Relaxed structures: MoPt

Biaxial strain was applied to MoPt in the (010) plane. Positive strain is tensile. The atoms and the rest of the lattice relaxed, so that the only stress is the imposed one.

MoPt (Pmma), relaxed in AM05 (VASP):
{"group": "Pmma", "cell": {"a": 4.443, "b": 2.711, "c": 4.901}, "sites": [["Mo", "2e", 0.25, 0, 0.8363], ["Pt", "2f", 0.25, 0.5, 0.336]]}

MoPt (Pmma), relaxed in MS-PBEl (VASP):
{"group": "Pmma", "cell": {"a": 4.458, "b": 2.717, "c": 4.929}, "sites": [["Mo", "2e", 0.25, 0, 0.8369], ["Pt", "2f", 0.25, 0.5, 0.3376]]}

MoPt (Pmma), -0.8% biaxial strain in the (010) plane, relaxed in r2SCAN (our DFT code):
{"group": "Pmma", "cell": {"a": 4.44, "b": 2.742, "c": 4.915}, "sites": [["Mo", "2e", 0.25, 0, 0.8375], ["Pt", "2f", 0.25, 0.5, 0.3362]]}

MoPt (Pmma), -0.8% biaxial strain in the (010) plane, relaxed in PBEsol (our DFT code):
{"group": "Pmma", "cell": {"a": 4.418, "b": 2.733, "c": 4.875}, "sites": [["Mo", "2e", 0.25, 0, 0.8361], ["Pt", "2f", 0.25, 0.5, 0.3352]]}

MoPt (Pmma), -0.8% biaxial strain in the (010) plane, relaxed in AM05 (VASP):
{"group": "Pmma", "cell": {"a": 4.407, "b": 2.725, "c": 4.862}, "sites": [["Mo", "2e", 0.25, 0, 0.836], ["Pt", "2f", 0.25, 0.5, 0.3352]]}

MoPt (Pmma), -0.8% biaxial strain in the (010) plane, relaxed in MS-PBEl (VASP):
{"group": "Pmma", "cell": {"a": 4.422, "b": 2.73, "c": 4.889}, "sites": [["Mo", "2e", 0.25, 0, 0.8364], ["Pt", "2f", 0.25, 0.5, 0.3368]]}

MoPt (Pmma), -0.8% biaxial strain in the (010) plane, relaxed in r2SCAN+SOC (our DFT code):
{"group": "Pmma", "cell": {"a": 4.437, "b": 2.743, "c": 4.91}, "sites": [["Mo", "2e", 0.25, 0, 0.8372], ["Pt", "2f", 0.25, 0.5, 0.336]]}

MoPt (Pmma), -0.8% biaxial strain in the (010) plane, relaxed in HSE06 (our DFT code):
{"group": "Pmma", "cell": {"a": 4.408, "b": 2.724, "c": 4.905}, "sites": [["Mo", "2e", 0.25, 0, 0.8385], ["Pt", "2f", 0.25, 0.5, 0.3375]]}

MoPt (Pmma), -1.6% biaxial strain in the (010) plane, relaxed in r2SCAN (our DFT code):
{"group": "Pmma", "cell": {"a": 4.404, "b": 2.759, "c": 4.875}, "sites": [["Mo", "2e", 0.25, 0, 0.837], ["Pt", "2f", 0.25, 0.5, 0.3352]]}

MoPt (Pmma), -1.6% biaxial strain in the (010) plane, relaxed in PBEsol (our DFT code):
{"group": "Pmma", "cell": {"a": 4.383, "b": 2.751, "c": 4.836}, "sites": [["Mo", "2e", 0.25, 0, 0.8357], ["Pt", "2f", 0.25, 0.5, 0.3343]]}

MoPt (Pmma), -1.6% biaxial strain in the (010) plane, relaxed in AM05 (VASP):
{"group": "Pmma", "cell": {"a": 4.372, "b": 2.743, "c": 4.822}, "sites": [["Mo", "2e", 0.25, 0, 0.8355], ["Pt", "2f", 0.25, 0.5, 0.3343]]}

MoPt (Pmma), -1.6% biaxial strain in the (010) plane, relaxed in MS-PBEl (VASP):
{"group": "Pmma", "cell": {"a": 4.386, "b": 2.746, "c": 4.85}, "sites": [["Mo", "2e", 0.25, 0, 0.8359], ["Pt", "2f", 0.25, 0.5, 0.3358]]}

MoPt (Pmma), -1.6% biaxial strain in the (010) plane, relaxed in r2SCAN+SOC (our DFT code):
{"group": "Pmma", "cell": {"a": 4.402, "b": 2.761, "c": 4.87}, "sites": [["Mo", "2e", 0.25, 0, 0.8367], ["Pt", "2f", 0.25, 0.5, 0.335]]}

MoPt (Pmma), -1.6% biaxial strain in the (010) plane, relaxed in HSE06 (our DFT code):
{"group": "Pmma", "cell": {"a": 4.373, "b": 2.737, "c": 4.865}, "sites": [["Mo", "2e", 0.25, 0, 0.8381], ["Pt", "2f", 0.25, 0.5, 0.3368]]}

MoPt (Pmma), -2.4% biaxial strain in the (010) plane, relaxed in r2SCAN (our DFT code):
{"group": "Pmma", "cell": {"a": 4.368, "b": 2.782, "c": 4.835}, "sites": [["Mo", "2e", 0.25, 0, 0.8363], ["Pt", "2f", 0.25, 0.5, 0.334]]}

MoPt (Pmma), -2.4% biaxial strain in the (010) plane, relaxed in PBEsol (our DFT code):
{"group": "Pmma", "cell": {"a": 4.347, "b": 2.773, "c": 4.797}, "sites": [["Mo", "2e", 0.25, 0, 0.8351], ["Pt", "2f", 0.25, 0.5, 0.3332]]}

MoPt (Pmma), -2.4% biaxial strain in the (010) plane, relaxed in AM05 (VASP):
{"group": "Pmma", "cell": {"a": 4.336, "b": 2.765, "c": 4.783}, "sites": [["Mo", "2e", 0.25, 0, 0.8349], ["Pt", "2f", 0.25, 0.5, 0.3332]]}

MoPt (Pmma), -2.4% biaxial strain in the (010) plane, relaxed in MS-PBEl (VASP):
{"group": "Pmma", "cell": {"a": 4.351, "b": 2.766, "c": 4.81}, "sites": [["Mo", "2e", 0.25, 0, 0.8352], ["Pt", "2f", 0.25, 0.5, 0.3347]]}

MoPt (Pmma), -2.4% biaxial strain in the (010) plane, relaxed in r2SCAN+SOC (our DFT code):
{"group": "Pmma", "cell": {"a": 4.366, "b": 2.782, "c": 4.831}, "sites": [["Mo", "2e", 0.25, 0, 0.8361], ["Pt", "2f", 0.25, 0.5, 0.3339]]}

MoPt (Pmma), -2.4% biaxial strain in the (010) plane, relaxed in HSE06 (our DFT code):
{"group": "Pmma", "cell": {"a": 4.337, "b": 2.755, "c": 4.825}, "sites": [["Mo", "2e", 0.25, 0, 0.8376], ["Pt", "2f", 0.25, 0.5, 0.3357]]}

MoPt (Pmma), -2.4% biaxial strain in the (010) plane, relaxed in LDA (SIESTA):
{"group": "Pmma", "cell": {"a": 4.33, "b": 2.764, "c": 4.767}, "sites": [["Mo", "2e", 0.25, 0, 0.8344], ["Pt", "2f", 0.25, 0.5, 0.3329]]}

MoPt (Pmma), -2.4% biaxial strain in the (010) plane, other dimensions held, relaxed in r2SCAN (our DFT code):
{"group": "Pmma", "cell": {"a": 4.368, "b": 2.729, "c": 4.835}, "sites": [["Mo", "2e", 0.25, 0, 0.837], ["Pt", "2f", 0.25, 0.5, 0.3356]]}

MoPt (Pmma), -2.4% biaxial strain in the (010) plane, other dimensions held, relaxed in PBEsol (our DFT code):
{"group": "Pmma", "cell": {"a": 4.347, "b": 2.718, "c": 4.797}, "sites": [["Mo", "2e", 0.25, 0, 0.8358], ["Pt", "2f", 0.25, 0.5, 0.3347]]}

MoPt (Pmma), -2.4% biaxial strain in the (010) plane, other dimensions held, relaxed in AM05 (VASP):
{"group": "Pmma", "cell": {"a": 4.336, "b": 2.711, "c": 4.783}, "sites": [["Mo", "2e", 0.25, 0, 0.8356], ["Pt", "2f", 0.25, 0.5, 0.3347]]}

MoPt (Pmma), -2.4% biaxial strain in the (010) plane, other dimensions held, relaxed in MS-PBEl (VASP):
{"group": "Pmma", "cell": {"a": 4.351, "b": 2.717, "c": 4.81}, "sites": [["Mo", "2e", 0.25, 0, 0.836], ["Pt", "2f", 0.25, 0.5, 0.3361]]}

MoPt (Pmma), -2.4% biaxial strain in the (010) plane, other dimensions held, relaxed in r2SCAN+SOC (our DFT code):
{"group": "Pmma", "cell": {"a": 4.366, "b": 2.729, "c": 4.831}, "sites": [["Mo", "2e", 0.25, 0, 0.8368], ["Pt", "2f", 0.25, 0.5, 0.3355]]}

MoPt (Pmma), -2.4% biaxial strain in the (010) plane, other dimensions held, relaxed in HSE06 (our DFT code):
{"group": "Pmma", "cell": {"a": 4.337, "b": 2.712, "c": 4.825}, "sites": [["Mo", "2e", 0.25, 0, 0.8381], ["Pt", "2f", 0.25, 0.5, 0.337]]}
